Relaxed structures: Ru2IrNi

A uniaxial stress strained Ru2IrNi along [100]. Positive strain is tensile. Indices refer to the conventional cell of the ordered crystal (Pmm2). The atoms and the rest of the lattice relaxed, so that the only stress is the imposed one.

Ru2IrNi (Pmm2), +0.5% uniaxial strain along [100], relaxed in PBEsol (Quantum ESPRESSO):
{"group": "Pmm2", "cell": {"a": 2.697, "b": 4.19, "c": 4.574}, "sites": [["Ir", "1a", 0, 0, 0.3429], ["Ni", "1b", 0, 0.5, 0.6649], ["Ru", "1c", 0.5, 0, 0.8303], ["Ru", "1d", 0.5, 0.5, 0.162]]}

Ru2IrNi (Pmm2), +1% uniaxial strain along [100], relaxed in PBEsol (Quantum ESPRESSO):
{"group": "Pmm2", "cell": {"a": 2.711, "b": 4.184, "c": 4.568}, "sites": [["Ir", "1a", 0, 0, 0.3426], ["Ni", "1b", 0, 0.5, 0.6653], ["Ru", "1c", 0.5, 0, 0.8299], ["Ru", "1d", 0.5, 0.5, 0.1621]]}

Ru2IrNi (Pmm2), +1.5% uniaxial strain along [100], relaxed in PBEsol (Quantum ESPRESSO):
{"group": "Pmm2", "cell": {"a": 2.724, "b": 4.178, "c": 4.561}, "sites": [["Ir", "1a", 0, 0, 0.3424], ["Ni", "1b", 0, 0.5, 0.6658], ["Ru", "1c", 0.5, 0, 0.8295], ["Ru", "1d", 0.5, 0.5, 0.1623]]}

Ru2IrNi (Pmm2), +1.5% uniaxial strain along [100], other dimensions held, relaxed in PBEsol (Quantum ESPRESSO):
{"group": "Pmm2", "cell": {"a": 2.724, "b": 4.195, "c": 4.58}, "sites": [["Ir", "1a", 0, 0, 0.3426], ["Ni", "1b", 0, 0.5, 0.6654], ["Ru", "1c", 0.5, 0, 0.8299], ["Ru", "1d", 0.5, 0.5, 0.1622]]}
